Relaxed structures: LiH3N3C3O3Cl

In LiH3N3C3O3Cl, every Li atom was replaced by Na, K or Ag. Each began in the structure of LiH3N3C3O3Cl, and the atoms and the lattice relaxed within its symmetry.

LiH3N3C3O3Cl (R3m), relaxed in OFR2 (VASP):
{"group": "R3m", "cell": {"a": 7.73, "c": 9.231}, "sites": [["C", "9b", 0.1052, 0.2104, 0.6049], ["Cl", "3a", 0, 0, 0.2547], ["H", "9b", 0.0238, 0.5119, 0.9357], ["Li", "3a", 0, 0, 0.997], ["N", "9b", 0.201, 0.1005, 0.6051], ["O", "9b", 0.1977, 0.3954, 0.604]]}

NaH3N3C3O3Cl (R3m), relaxed in PBEsol (our DFT code):
{"group": "R3m", "cell": {"a": 8.004, "c": 10.44}, "sites": [["C", "9b", 0.1014, 0.2028, 0.5999], ["Cl", "3a", 0, 0, 0.2751], ["H", "9b", 0.0108, 0.5054, 0.9356], ["N", "9b", 0.1933, 0.0966, 0.6008], ["Na", "3a", 0, 0, 0.0214], ["O", "9b", 0.1896, 0.3792, 0.5985]]}

NaH3N3C3O3Cl (R3m), relaxed in OFR2 (VASP):
{"group": "R3m", "cell": {"a": 8.044, "c": 9.815}, "sites": [["C", "9b", 0.1012, 0.2023, 0.6001], ["Cl", "3a", 0, 0, 0.2809], ["H", "9b", 0.0093, 0.5047, 0.9369], ["N", "9b", 0.1934, 0.0967, 0.6032], ["Na", "3a", 0, 0, 0.016], ["O", "9b", 0.1897, 0.3795, 0.5945]]}

KH3N3C3O3Cl (R3m), relaxed in PBEsol (our DFT code) (doubtful: it relaxed to a cell whose proportions differ from the given one's by over 8%):
{"group": "R3m", "cell": {"a": 8.088, "c": 12.26}, "sites": [["C", "9b", 0.1006, 0.2011, 0.5951], ["Cl", "3a", 0, 0, 0.2917], ["H", "9b", 0.007, 0.5035, 0.9346], ["K", "3a", 0, 0, 0.0496], ["N", "9b", 0.1915, 0.0958, 0.5955], ["O", "9b", 0.1878, 0.3755, 0.5947]]}

KH3N3C3O3Cl (R3m), relaxed in OFR2 (VASP):
{"group": "R3m", "cell": {"a": 8.149, "c": 11.204}, "sites": [["C", "9b", 0.1001, 0.2002, 0.5936], ["Cl", "3a", 0, 0, 0.309], ["H", "9b", 0.0044, 0.5022, 0.9359], ["K", "3a", 0, 0, 0.0488], ["N", "9b", 0.191, 0.0955, 0.5975], ["O", "9b", 0.1874, 0.3748, 0.5874]]}

AgH3N3C3O3Cl (R3m), relaxed in PBEsol (our DFT code) (doubtful: two programs disagree under PBEsol):
{"group": "R3m", "cell": {"a": 7.869, "c": 10.528}, "sites": [["Ag", "3a", 0, 0, 0.05], ["C", "9b", 0.1033, 0.2065, 0.5983], ["Cl", "3a", 0, 0, 0.2768], ["H", "9b", 0.0159, 0.508, 0.9337], ["N", "9b", 0.1963, 0.0981, 0.6007], ["O", "9b", 0.1931, 0.3863, 0.592]]}

AgH3N3C3O3Cl (R3m), relaxed in OFR2 (VASP):
{"group": "R3m", "cell": {"a": 7.861, "c": 10.071}, "sites": [["Ag", "3a", 0, 0, 0.0522], ["C", "9b", 0.1037, 0.2073, 0.5972], ["Cl", "3a", 0, 0, 0.2899], ["H", "9b", 0.0166, 0.5083, 0.9342], ["N", "9b", 0.1975, 0.0988, 0.6016], ["O", "9b", 0.1944, 0.3888, 0.5867]]}
